Crystal record: Na4Mg4SbP3 (Cm)

This crystal was built from NaSnP (P63mc) by replacing Sn by Mg, then replacing 25% of the P by Sb in an ordered pattern.

Method
Structure relaxed by r2SCAN in our DFT code. Relaxed separately: PBEsol (our DFT code) and the machine-learned potential MACE-MPA-0.

Computing times, on virtual CPUs of a shared Intel Xeon (Granite Rapids) server
Method | k-points | One run
r2SCAN (our DFT code) | 6×6×6 | 2.7 min on 4 CPUs
r2SCAN (GPAW) | 6×6×6 | not given
PBEsol (our DFT code) | 6×6×6 | 5.7 min on 1 CPU
HSE03 (our DFT code) | 4×4×4 | 28 min on 4 CPUs
MACE-MPA-0 | n/a | under 1 s on 1 CPU
One run is the wall time to compute the 12-atom cell from scratch, at fixed geometry with those k-points, plus any analysis of its bands, orbitals and charges, which differs between methods.

The formation energy's elemental references include orthorhombic P.

Structure
The crystal is monoclinic (Cm). Its primitive cell in POSCAR format:
Na4Mg4SbP3
1.0
-4.4074 0 0
0 7.6339 -0.027
2.2037 -3.7831 -9.4671
Na Sb P Mg
4 1 3 4
Direct
0.8718 0.2002 0.7436
0.3688 0.7112 0.7377
0.1132 0.7645 0.2265
0.6142 0.2913 0.2284
0.7065 0.0355 0.4129
0.2103 0.5474 0.4205
0.4623 0.1298 0.9246
0.9573 0.6251 0.9147
0.9794 0.9778 0.9589
0.4738 0.4764 0.9476
0.7306 0.7083 0.4612
0.2301 0.251 0.4602

Properties
Property | Method and value
Band gap (eV) | r2SCAN gives 0.66, PBEsol gives 0.15
Formation energy (eV/atom) | r2SCAN gives −0.549, PBEsol gives −0.397, MACE-MPA-0 gives −0.412
Volume per atom (Å³) | r2SCAN gives 26.58, PBEsol gives 26.17, MACE-MPA-0 gives 27.00
Bulk modulus (GPa) | PBEsol gives 26, MACE-MPA-0 gives 26
Harmonic-mean electron mass (m_e) | r2SCAN gives 0.169

In r2SCAN the gap is direct in this ordered cell; the valence edge is mainly Sb p; the conduction edge is mainly Na s and P s.

Stability
At 0 K, PBEsol finds no imaginary vibration at the zone centre. Its r2SCAN energy of mixing from NaMgP and NaMgSb in the P63mc structure is +22 meV/atom.